Relaxed structures from a DFT study of Sn on Ga's site in GaSb (F-43m)

They can include metastable forms and reference structures, such as a clean host or a free molecule. Learned potentials proposed many of the starting structures, and made any amorphous part.

A periodic cell (Ga26Sb27Sn, charge +1), relaxed in r2SCAN+rVV10:
54
Lattice="9.157 0 -9.157 0 9.157 -9.157 9.157 9.157 0" pbc="T T T"
Sb 13.746 13.749 -16.775
Sb 10.793 10.78 -16.674
Sb 16.72 16.706 -16.718
Sb 10.684 7.629 -13.715
Sb 7.633 10.678 -13.726
Sb 13.738 10.704 -13.732
Sb 10.696 13.747 -13.727
Sb 16.779 13.748 -13.74
Sb 13.736 16.788 -13.735
Ga 6.107 6.116 -12.205
Ga 9.157 9.159 -12.198
Ga 12.203 12.209 -12.199
Sb 16.682 10.771 -10.791
Sb 10.748 16.705 -10.753
Sb 10.676 4.585 -10.676
Sb 7.629 7.636 -10.681
Sb 13.718 7.625 -10.684
Sb 4.583 10.678 -10.677
Sb 10.683 10.683 -10.68
Sb 7.628 13.712 -10.686
Sb 13.728 13.749 -10.691
Sn 9.161 0.046 -9.152
Ga 9.155 6.118 -9.157
Ga 6.112 9.16 -9.155
Ga 12.201 9.157 -9.157
Ga 9.158 12.202 -9.155
Ga 6.072 3.083 -9.136
Ga 3.071 6.084 -9.119
Sb 7.636 4.584 -7.638
Sb 4.595 7.629 -7.629
Sb 10.683 7.634 -7.631
Sb 7.634 10.683 -7.631
Sb 13.729 10.677 -7.635
Sb 10.687 13.715 -7.626
Ga 6.085 0.021 -6.084
Ga 3.06 3.043 -6.099
Ga 9.131 3.087 -6.069
Ga 0.039 6.082 -6.081
Ga 6.101 6.087 -6.105
Ga 12.208 6.117 -6.107
Ga 3.089 9.116 -6.066
Ga 9.157 9.157 -6.113
Ga 6.115 12.21 -6.111
Sb 4.578 4.571 -4.578
Sb 7.63 7.625 -4.598
Sb 10.681 10.678 -4.587
Ga 3.071 0.021 -3.072
Ga 6.095 3.042 -3.058
Ga 0.024 3.082 -3.085
Ga 3.053 6.087 -3.054
Ga 9.118 6.079 -3.073
Ga 6.071 9.11 -3.087
Ga 3.085 3.088 -0.02
Ga 6.087 6.081 -0.038

A periodic cell (Ga26Sb27Sn, charge -1), relaxed in r2SCAN+rVV10:
54
Lattice="9.157 0 -9.157 0 9.157 -9.157 9.157 9.157 0" pbc="T T T"
Ga 12.074 12.057 -18.26
Ga 15.171 15.19 -18.206
Sb 10.363 10.414 -17.103
Sb 13.618 13.63 -16.792
Sb 16.656 16.697 -16.577
Ga 12.065 9.258 -15.407
Ga 9.22 12.072 -15.391
Ga 15.242 12.222 -15.259
Ga 12.222 15.239 -15.252
Ga 9.182 6.086 -15.188
Ga 6.083 9.212 -15.15
Sb 13.646 10.698 -13.826
Sb 10.681 13.647 -13.841
Sb 10.71 7.671 -13.728
Sb 7.665 10.74 -13.697
Sb 16.788 13.715 -13.714
Sb 13.752 16.775 -13.712
Ga 15.22 9.308 -12.257
Ga 9.27 15.211 -12.285
Ga 9.22 3.115 -12.202
Ga 6.136 6.106 -12.18
Ga 12.252 6.172 -12.174
Ga 3.159 9.208 -12.22
Ga 9.172 9.169 -12.193
Ga 12.214 12.227 -12.232
Ga 6.161 12.281 -12.157
Sb 10.88 16.721 -10.781
Sb 10.74 4.614 -10.652
Sb 7.655 7.642 -10.66
Sb 4.623 10.737 -10.652
Sb 10.705 10.708 -10.67
Sb 16.769 10.845 -10.698
Sb 13.756 13.722 -10.684
Sb 13.793 7.691 -10.647
Sb 7.682 13.815 -10.634
Ga 6.109 3.121 -9.094
Ga 3.126 6.089 -9.13
Ga 9.18 6.111 -9.134
Ga 6.124 9.169 -9.141
Ga 12.229 9.184 -9.13
Ga 9.18 12.227 -9.136
Sb 7.662 4.616 -7.572
Sb 10.709 7.648 -7.609
Sb 4.588 7.674 -7.601
Sb 7.649 10.707 -7.61
Sb 13.753 10.712 -7.592
Sb 10.706 13.764 -7.609
Ga 3.088 3.101 -6.069
Ga 6.142 6.174 -6.061
Ga 9.191 9.185 -6.087
Sb 10.727 10.71 -4.558
Sb 4.617 4.633 -4.541
Sb 7.671 7.693 -4.527
Sn 8.195 8.137 -0.934

A periodic cell (Ga26Sb27Sn, atomic moments summing to 0.6 μB), relaxed in r2SCAN+rVV10:
54
Lattice="9.157 0 -9.157 0 9.157 -9.157 9.157 9.157 0" pbc="T T T"
Sb 13.739 13.733 -16.78
Sb 10.79 10.794 -16.668
Sb 16.69 16.702 -16.679
Ga 12.205 15.249 -15.257
Sb 10.679 7.626 -13.715
Sb 7.622 10.673 -13.72
Sb 13.735 10.694 -13.729
Sb 10.681 13.736 -13.722
Sb 16.784 13.736 -13.732
Sb 13.733 16.768 -13.723
Ga 6.11 6.101 -12.2
Ga 9.151 9.154 -12.198
Ga 12.201 12.207 -12.2
Sb 16.687 10.792 -10.774
Sb 10.771 16.715 -10.758
Sb 10.68 4.587 -10.676
Sb 7.632 7.628 -10.675
Sb 13.723 7.63 -10.674
Sb 4.585 10.674 -10.682
Sb 10.68 10.681 -10.676
Sb 7.626 13.726 -10.68
Sb 13.731 13.739 -10.682
Ga 9.155 6.11 -9.152
Ga 6.108 9.155 -9.157
Ga 12.195 9.152 -9.152
Ga 9.151 12.204 -9.156
Sn 9.144 0.02 -9.139
Ga 6.066 3.082 -9.128
Ga 3.069 6.082 -9.133
Sb 7.63 4.588 -7.627
Sb 4.591 7.628 -7.63
Sb 10.688 7.623 -7.619
Sb 7.633 10.68 -7.628
Sb 13.723 10.676 -7.624
Sb 10.682 13.723 -7.628
Ga 6.06 0.005 -6.066
Ga 3.051 3.049 -6.098
Ga 9.119 3.074 -6.07
Ga 0.021 6.078 -6.078
Ga 6.099 6.099 -6.1
Ga 3.075 9.122 -6.074
Ga 9.156 9.152 -6.11
Ga 6.108 12.205 -6.106
Sb 4.577 4.575 -4.574
Sb 7.633 7.631 -4.583
Sb 10.684 10.675 -4.582
Ga 3.075 0.004 -3.079
Ga 6.096 3.044 -3.052
Ga 0.022 3.077 -3.08
Ga 9.131 6.084 -3.066
Ga 6.077 9.128 -3.073
Ga 3.05 6.096 -3.05
Ga 3.075 3.071 -0.026
Ga 6.078 6.078 -0.021

A periodic cell (Ga26Sb27Sn, charge -1), relaxed in r2SCAN+rVV10:
54
Lattice="9.157 0 -9.157 0 9.157 -9.157 9.157 9.157 0" pbc="T T T"
Sn 9.601 9.466 -17.873
Sb 13.782 13.746 -16.832
Sb 16.764 16.812 -16.78
Sb 11.373 11.45 -16.107
Ga 12.165 15.164 -15.296
Ga 18.254 15.249 -15.27
Sb 10.643 7.634 -13.77
Sb 13.688 16.702 -13.778
Sb 7.533 10.647 -13.749
Sb 13.816 10.618 -13.656
Sb 10.626 13.735 -13.692
Sb 16.773 13.697 -13.745
Ga 12.193 6.143 -12.238
Ga 9.117 9.156 -12.232
Ga 12.201 12.168 -12.239
Ga 18.299 12.197 -12.199
Ga 15.244 15.222 -12.225
Ga 9.153 15.273 -12.179
Sb 4.571 10.645 -10.779
Sb 10.688 4.598 -10.719
Sb 7.613 7.604 -10.702
Sb 13.739 7.627 -10.681
Sb 10.657 10.666 -10.697
Sb 7.613 13.743 -10.697
Sb 13.722 13.689 -10.704
Sb 10.69 16.801 -10.707
Sb 16.863 10.669 -10.605
Ga 9.146 6.087 -9.166
Ga 12.195 9.143 -9.166
Ga 6.087 9.156 -9.192
Ga 9.138 12.205 -9.172
Ga 15.265 12.195 -9.173
Ga 12.202 15.243 -9.22
Ga 6.136 15.28 -9.156
Sb 4.548 7.628 -7.675
Sb 10.656 13.757 -7.657
Sb 7.59 4.597 -7.63
Sb 10.674 7.611 -7.636
Sb 7.618 10.668 -7.649
Sb 13.715 10.683 -7.641
Ga 9.038 3.054 -6.062
Ga 6.076 6.142 -6.119
Ga 3.082 9.132 -6.083
Ga 9.147 9.142 -6.112
Ga 15.186 9.09 -6.115
Ga 6.079 12.175 -6.105
Ga 12.181 12.22 -6.129
Sb 4.552 4.601 -4.605
Sb 7.631 7.624 -4.571
Sb 10.673 10.682 -4.591
Ga 6.077 3.068 -3.081
Ga 12.197 9.089 -3.119
Ga 6.186 9.144 -2.97
Ga 3.114 3.065 -0.119

A periodic cell (Ga63Sb64Sn, charge +1), relaxed in r2SCAN+rVV10:
128
Lattice="-12.2093 0 12.2093 0 12.2093 12.2093 -12.2093 12.2093 0" pbc="T T T"
Ga -3.086 3.085 0.026
Ga -6.105 6.105 0.01
Ga -9.129 9.127 0.032
Ga -3.081 0.026 3.082
Ga -6.105 3.055 3.056
Ga -0.027 3.086 3.087
Ga -9.15 6.099 3.06
Ga -3.056 6.103 3.056
Ga -12.177 9.128 3.082
Ga -6.103 9.152 3.059
Ga -9.126 12.179 3.086
Sb -4.578 4.577 4.578
Sb -7.628 7.628 4.581
Sb -10.683 10.683 4.594
Sb -13.732 13.732 4.589
Ga -6.104 0.01 6.105
Ga -9.154 3.055 6.105
Ga -3.056 3.055 6.106
Ga -12.2 6.106 6.105
Ga -6.105 6.101 6.105
Ga -0.009 6.105 6.104
Ga -15.26 9.157 6.106
Ga -9.15 9.15 6.109
Ga -3.06 9.15 6.102
Ga -12.21 12.208 6.118
Ga -6.106 12.201 6.104
Ga -9.157 15.26 6.109
Sb -7.63 4.577 7.631
Sb -10.678 7.63 7.633
Sb -4.581 7.627 7.629
Sb -13.737 10.679 7.634
Sb -7.63 10.68 7.632
Sb -16.786 13.739 7.633
Sb -10.68 13.735 7.632
Sb -13.737 16.785 7.632
Ga -9.129 0.025 9.129
Ga -12.184 3.084 9.124
Ga -0.033 9.126 9.128
Ga -3.084 12.178 9.125
Ga -6.105 3.054 9.155
Ga -15.262 6.11 9.157
Ga -9.154 6.103 9.155
Ga -3.06 6.099 9.151
Ga -18.313 9.158 9.16
Ga -12.207 9.155 9.157
Ga -6.106 9.151 9.152
Ga -15.262 12.21 9.158
Ga -9.157 12.206 9.158
Ga -12.21 15.26 9.157
Ga -6.108 15.259 9.157
Ga -9.159 18.313 9.159
Sb -10.687 4.586 10.687
Sb -13.737 7.632 10.681
Sb -7.631 7.63 10.678
Sb -16.785 10.678 10.682
Sb -10.683 10.681 10.683
Sb -4.589 10.683 10.684
Sb -19.831 13.732 10.687
Sb -13.736 13.735 10.683
Sb -7.631 13.735 10.68
Sb -16.787 16.785 10.682
Sb -10.68 16.784 10.68
Sb -13.735 19.822 10.684
Sn -12.207 0.008 12.211
Ga -9.124 3.086 12.185
Ga -12.209 6.116 12.21
Ga -6.105 6.105 12.201
Ga -3.08 9.127 12.179
Ga -15.262 9.155 12.213
Ga -9.157 9.155 12.206
Ga -18.303 12.208 12.209
Ga -12.209 12.209 12.21
Ga -6.116 12.208 12.21
Ga -15.262 15.26 12.209
Ga -9.157 15.259 12.21
Ga -12.209 18.3 12.21
Sb -13.732 4.587 13.732
Sb -16.787 7.63 13.741
Sb -10.68 7.633 13.738
Sb -19.828 10.684 13.735
Sb -13.736 10.681 13.736
Sb -7.633 10.678 13.737
Sb -16.787 13.735 13.738
Sb -10.682 13.735 13.736
Sb -4.588 13.732 13.732
Sb -19.829 16.798 13.741
Sb -13.738 16.785 13.738
Sb -7.631 16.785 13.737
Sb -16.795 19.831 13.735
Sb -10.683 19.823 13.735
Sb -22.803 13.826 13.827
Sb -13.818 22.807 13.82
Ga -9.157 6.11 15.263
Ga -12.213 9.155 15.262
Ga -6.106 9.157 15.26
Ga -15.262 12.206 15.262
Ga -9.157 12.209 15.262
Ga -18.31 15.26 15.263
Ga -12.209 15.259 15.262
Ga -15.26 18.313 15.261
Sb -13.74 7.63 16.787
Sb -16.788 10.68 16.787
Sb -10.681 10.678 16.785
Sb -19.831 13.738 16.797
Sb -13.738 13.735 16.787
Sb -7.632 13.738 16.786
Sb -22.887 16.797 16.798
Sb -16.786 16.788 16.788
Sb -10.682 16.784 16.787
Sb -19.839 19.842 16.789
Sb -13.734 19.832 16.795
Sb -16.796 22.89 16.796
Ga -9.16 9.157 18.314
Ga -12.209 12.208 18.302
Ga -15.262 15.259 18.312
Ga -18.314 18.313 18.314
Sb -13.735 10.683 19.826
Sb -16.797 13.735 19.831
Sb -10.686 13.731 19.831
Sb -19.841 16.788 19.841
Sb -13.739 16.798 19.829
Sb -22.894 19.831 19.833
Sb -16.789 19.842 19.839
Sb -19.831 22.89 19.831
Sb -13.824 13.822 22.805
Sb -22.809 22.804 22.808
Sb -16.799 16.798 22.888
Sb -19.833 19.832 22.893

A periodic cell (Ga26Sb27Sn, charge +1), relaxed in HSE06:
54
Lattice="9.157 0 -9.157 0 9.157 -9.157 9.157 9.157 0" pbc="T T T"
Sb 13.745 13.75 -16.778
Sb 10.782 10.771 -16.686
Sb 16.727 16.718 -16.727
Sb 10.684 7.631 -13.719
Sb 7.635 10.679 -13.728
Sb 13.738 10.701 -13.732
Sb 10.692 13.749 -13.727
Sb 16.781 13.749 -13.74
Sb 13.736 16.792 -13.734
Ga 6.107 6.114 -12.206
Ga 9.158 9.157 -12.198
Ga 6.099 12.197 -12.212
Ga 12.204 12.208 -12.2
Sb 16.693 10.763 -10.779
Sb 10.676 4.584 -10.677
Sb 7.63 7.636 -10.682
Sb 13.72 7.628 -10.684
Sb 4.581 10.679 -10.677
Sb 10.684 10.685 -10.681
Sb 7.628 13.718 -10.685
Sb 13.728 13.749 -10.69
Sb 10.741 16.717 -10.746
Sn 9.162 0.037 -9.151
Ga 9.156 6.114 -9.156
Ga 6.112 9.157 -9.154
Ga 12.202 9.155 -9.157
Ga 9.158 12.201 -9.155
Ga 6.075 3.08 -9.137
Ga 3.07 6.085 -9.123
Sb 7.635 4.583 -7.637
Sb 4.591 7.631 -7.629
Sb 10.683 7.634 -7.631
Sb 7.631 10.685 -7.63
Sb 13.731 10.678 -7.636
Sb 10.685 13.722 -7.628
Ga 6.087 0.019 -6.085
Ga 9.134 3.083 -6.07
Ga 0.035 6.083 -6.084
Ga 6.101 6.087 -6.104
Ga 12.209 6.114 -6.106
Ga 3.086 9.118 -6.068
Ga 9.157 9.155 -6.113
Ga 6.114 12.209 -6.109
Ga 12.214 12.197 -6.101
Sb 4.577 4.569 -4.579
Sb 7.629 7.628 -4.596
Sb 10.678 10.679 -4.585
Ga 3.07 0.019 -3.07
Ga 0.022 3.08 -3.083
Ga 3.053 6.087 -3.053
Ga 9.12 6.082 -3.07
Ga 6.074 9.113 -3.083
Ga 3.085 3.084 -0.018
Ga 6.089 6.083 -0.034

A periodic cell (Ga26Sb27Sn, net moment 1 μB), relaxed in HSE06:
54
Lattice="9.157 0 -9.157 0 9.157 -9.157 9.157 9.157 0" pbc="T T T"
Sn 18.306 18.311 -18.305
Sb 13.736 13.732 -16.783
Sb 10.774 10.793 -16.686
Sb 16.673 16.718 -16.661
Ga 12.207 15.246 -15.255
Sb 10.677 7.625 -13.727
Sb 7.618 10.673 -13.727
Sb 13.735 10.688 -13.729
Sb 10.678 13.736 -13.723
Sb 16.785 13.734 -13.733
Sb 13.732 16.764 -13.725
Ga 6.108 6.095 -12.201
Ga 9.152 9.152 -12.203
Ga 6.101 12.199 -12.204
Ga 12.204 12.205 -12.201
Sb 16.695 10.801 -10.761
Sb 10.796 16.723 -10.779
Sb 10.681 4.584 -10.679
Sb 7.629 7.626 -10.678
Sb 13.732 7.628 -10.675
Sb 4.579 10.673 -10.686
Sb 10.679 10.68 -10.677
Sb 7.623 13.739 -10.681
Sb 13.729 13.738 -10.682
Ga 9.156 6.104 -9.15
Ga 6.104 9.152 -9.155
Ga 12.202 9.15 -9.15
Ga 9.152 12.209 -9.155
Ga 6.066 3.079 -9.131
Ga 3.067 6.083 -9.146
Sb 7.626 4.585 -7.625
Sb 4.579 7.626 -7.629
Sb 10.685 7.624 -7.621
Sb 7.631 10.68 -7.628
Sb 13.727 10.676 -7.621
Sb 10.681 13.736 -7.627
Ga 9.126 3.07 -6.07
Ga 0.005 6.082 -6.082
Ga 6.101 6.101 -6.099
Ga 3.068 9.133 -6.081
Ga 9.156 9.15 -6.103
Ga 15.211 9.153 -6.058
Ga 6.107 12.204 -6.103
Ga 12.206 12.204 -6.1
Sb 4.576 4.575 -4.574
Sb 7.63 7.63 -4.573
Sb 10.686 10.677 -4.578
Ga 0.018 3.074 -3.078
Ga 9.146 6.089 -3.059
Ga 6.087 9.14 -3.061
Ga 12.242 9.153 -3.088
Ga 3.051 6.099 -3.047
Ga 3.076 3.067 -0.021
Ga 6.086 6.085 -0.002

A periodic cell (Ga26Sb27Sn, charge -1), relaxed in HSE06:
54
Lattice="9.157 0 -9.157 0 9.157 -9.157 9.157 9.157 0" pbc="T T T"
Ga 12.069 12.057 -18.236
Ga 15.182 15.199 -18.207
Sb 10.353 10.398 -17.114
Sb 13.627 13.637 -16.791
Sb 16.665 16.706 -16.582
Ga 12.058 9.272 -15.414
Ga 9.24 12.067 -15.397
Ga 15.243 12.22 -15.256
Ga 12.221 15.239 -15.251
Ga 9.186 6.093 -15.192
Ga 6.087 9.21 -15.154
Sb 13.648 10.691 -13.823
Sb 10.681 13.65 -13.835
Sb 10.719 7.676 -13.734
Sb 7.668 10.745 -13.708
Sb 16.793 13.72 -13.717
Sb 13.752 16.778 -13.713
Ga 9.268 15.214 -12.276
Ga 9.219 3.112 -12.202
Ga 6.135 6.106 -12.18
Ga 12.247 6.167 -12.173
Ga 3.154 9.208 -12.218
Ga 9.17 9.169 -12.201
Ga 15.223 9.304 -12.25
Ga 12.217 12.224 -12.23
Ga 6.156 12.27 -12.16
Sb 10.88 16.722 -10.781
Sb 7.655 7.645 -10.66
Sb 13.795 7.686 -10.65
Sb 10.702 10.706 -10.673
Sb 16.765 10.845 -10.7
Sb 13.754 13.725 -10.679
Sb 10.743 4.604 -10.648
Sb 4.609 10.744 -10.646
Sb 7.674 13.816 -10.64
Ga 6.109 3.118 -9.094
Ga 3.123 6.094 -9.126
Ga 9.179 6.106 -9.136
Ga 6.115 9.168 -9.143
Ga 12.229 9.18 -9.136
Ga 9.174 12.228 -9.143
Sb 7.667 4.606 -7.57
Sb 10.706 7.648 -7.611
Sb 4.583 7.678 -7.592
Sb 7.645 10.704 -7.614
Sb 13.752 10.708 -7.594
Sb 10.704 13.761 -7.611
Ga 3.086 3.097 -6.071
Ga 6.143 6.169 -6.064
Ga 9.183 9.179 -6.086
Sb 10.722 10.707 -4.56
Sb 4.615 4.63 -4.543
Sb 7.668 7.689 -4.517
Sn 8.228 8.171 -0.912

A periodic cell (Ga26Sb27Sn, charge +1), relaxed in DD-RSH-CAM:
54
Lattice="9.157 0 -9.157 0 9.157 -9.157 9.157 9.157 0" pbc="T T T"
Sb 13.746 13.75 -16.778
Sb 10.783 10.771 -16.685
Sb 16.731 16.719 -16.731
Sb 10.683 7.631 -13.717
Sb 7.635 10.678 -13.728
Sb 13.739 10.702 -13.732
Sb 10.693 13.75 -13.726
Sb 16.781 13.749 -13.741
Sb 13.736 16.792 -13.734
Ga 6.107 6.114 -12.206
Ga 9.158 9.157 -12.198
Ga 6.098 12.196 -12.212
Ga 12.204 12.209 -12.2
Sb 16.693 10.761 -10.78
Sb 10.675 4.584 -10.676
Sb 7.63 7.636 -10.682
Sb 13.718 7.628 -10.683
Sb 4.581 10.678 -10.676
Sb 10.683 10.685 -10.681
Sb 7.628 13.717 -10.685
Sb 13.728 13.75 -10.69
Sb 10.736 16.719 -10.742
Sn 9.163 0.042 -9.151
Ga 9.156 6.116 -9.156
Ga 6.113 9.158 -9.155
Ga 12.201 9.156 -9.156
Ga 9.158 12.201 -9.155
Ga 6.075 3.08 -9.137
Ga 3.068 6.086 -9.122
Sb 7.636 4.583 -7.638
Sb 4.593 7.631 -7.63
Sb 10.683 7.634 -7.631
Sb 7.631 10.685 -7.63
Sb 13.732 10.678 -7.637
Sb 10.685 13.72 -7.628
Ga 6.089 0.018 -6.087
Ga 9.134 3.083 -6.07
Ga 0.037 6.084 -6.085
Ga 6.101 6.086 -6.105
Ga 12.209 6.115 -6.106
Ga 3.087 9.115 -6.067
Ga 9.157 9.156 -6.113
Ga 6.114 12.209 -6.109
Ga 12.214 12.197 -6.101
Sb 4.577 4.569 -4.579
Sb 7.63 7.628 -4.598
Sb 10.678 10.678 -4.585
Ga 3.068 0.018 -3.068
Ga 0.022 3.079 -3.082
Ga 3.053 6.086 -3.053
Ga 9.119 6.082 -3.07
Ga 6.074 9.11 -3.084
Ga 3.084 3.084 -0.019
Ga 6.09 6.084 -0.036

A periodic cell (Ga26Sb27Sn, net moment 1 μB), relaxed in DD-RSH-CAM:
54
Lattice="9.157 0 -9.157 0 9.157 -9.157 9.157 9.157 0" pbc="T T T"
Sn 9.15 9.159 -18.303
Sb 13.737 13.731 -16.784
Sb 10.776 10.794 -16.684
Sb 16.675 16.721 -16.665
Ga 12.206 15.243 -15.256
Sb 10.678 7.625 -13.726
Sb 7.617 10.673 -13.726
Sb 13.734 10.688 -13.729
Sb 10.677 13.735 -13.723
Sb 16.785 13.733 -13.734
Sb 13.731 16.763 -13.726
Ga 6.109 6.094 -12.201
Ga 9.152 9.152 -12.202
Ga 6.101 12.198 -12.204
Ga 12.203 12.204 -12.202
Sb 16.694 10.8 -10.762
Sb 10.791 16.727 -10.776
Sb 10.682 4.585 -10.679
Sb 7.629 7.627 -10.678
Sb 13.731 7.629 -10.675
Sb 4.579 10.673 -10.687
Sb 10.679 10.68 -10.677
Sb 7.623 13.739 -10.681
Sb 13.728 13.737 -10.682
Ga 9.156 6.105 -9.15
Ga 6.104 9.152 -9.155
Ga 12.202 9.15 -9.15
Ga 9.151 12.209 -9.155
Ga 6.068 3.079 -9.129
Ga 3.067 6.085 -9.145
Sb 7.626 4.587 -7.624
Sb 4.58 7.626 -7.629
Sb 10.686 7.624 -7.62
Sb 7.631 10.679 -7.628
Sb 13.727 10.675 -7.622
Sb 10.681 13.736 -7.628
Ga 9.124 3.068 -6.071
Ga 0.007 6.083 -6.083
Ga 6.101 6.101 -6.099
Ga 3.068 9.131 -6.081
Ga 9.156 9.15 -6.103
Ga 15.213 9.154 -6.058
Ga 6.106 12.203 -6.104
Ga 12.206 12.203 -6.1
Sb 4.576 4.574 -4.574
Sb 7.63 7.63 -4.574
Sb 10.686 10.675 -4.579
Ga 0.02 3.072 -3.076
Ga 9.144 6.09 -3.059
Ga 6.087 9.138 -3.061
Ga 12.241 9.154 -3.086
Ga 3.051 6.099 -3.047
Ga 3.075 3.066 -0.023
Ga 6.086 6.085 -0.004

A periodic cell (Ga26Sb27Sn, charge -1), relaxed in DD-RSH-CAM:
54
Lattice="9.157 0 -9.157 0 9.157 -9.157 9.157 9.157 0" pbc="T T T"
Ga 12.051 12.038 -18.232
Ga 15.177 15.195 -18.2
Sb 10.313 10.361 -17.153
Sb 13.614 13.625 -16.793
Sb 16.666 16.711 -16.579
Ga 12.041 9.281 -15.431
Ga 9.245 12.049 -15.414
Ga 15.242 12.221 -15.256
Ga 12.223 15.24 -15.25
Ga 9.191 6.094 -15.189
Ga 6.089 9.218 -15.149
Sb 13.639 10.689 -13.832
Sb 10.679 13.64 -13.847
Sb 10.726 7.681 -13.734
Sb 7.673 10.753 -13.704
Sb 16.793 13.719 -13.716
Sb 13.754 16.777 -13.711
Ga 9.276 15.211 -12.279
Ga 9.226 3.115 -12.199
Ga 6.137 6.106 -12.179
Ga 12.254 6.172 -12.171
Ga 3.159 9.215 -12.216
Ga 9.171 9.169 -12.201
Ga 15.224 9.315 -12.249
Ga 12.217 12.225 -12.232
Ga 6.16 12.279 -12.156
Sb 10.881 16.73 -10.776
Sb 7.657 7.644 -10.659
Sb 10.702 10.706 -10.674
Sb 16.777 10.846 -10.688
Sb 13.755 13.724 -10.679
Sb 10.751 4.607 -10.644
Sb 13.806 7.691 -10.647
Sb 4.614 10.752 -10.642
Sb 7.679 13.825 -10.636
Ga 6.111 3.121 -9.087
Ga 3.126 6.096 -9.121
Ga 9.179 6.104 -9.135
Ga 6.115 9.168 -9.143
Ga 12.229 9.179 -9.137
Ga 9.173 12.227 -9.143
Sb 7.67 4.609 -7.561
Sb 10.707 7.647 -7.611
Sb 4.583 7.682 -7.586
Sb 7.644 10.705 -7.613
Sb 13.75 10.707 -7.594
Sb 10.703 13.761 -7.612
Ga 3.086 3.099 -6.071
Ga 6.146 6.174 -6.057
Ga 9.183 9.178 -6.087
Sb 10.723 10.706 -4.561
Sb 4.616 4.632 -4.542
Sb 7.671 7.694 -4.508
Sn 8.211 8.154 -0.927
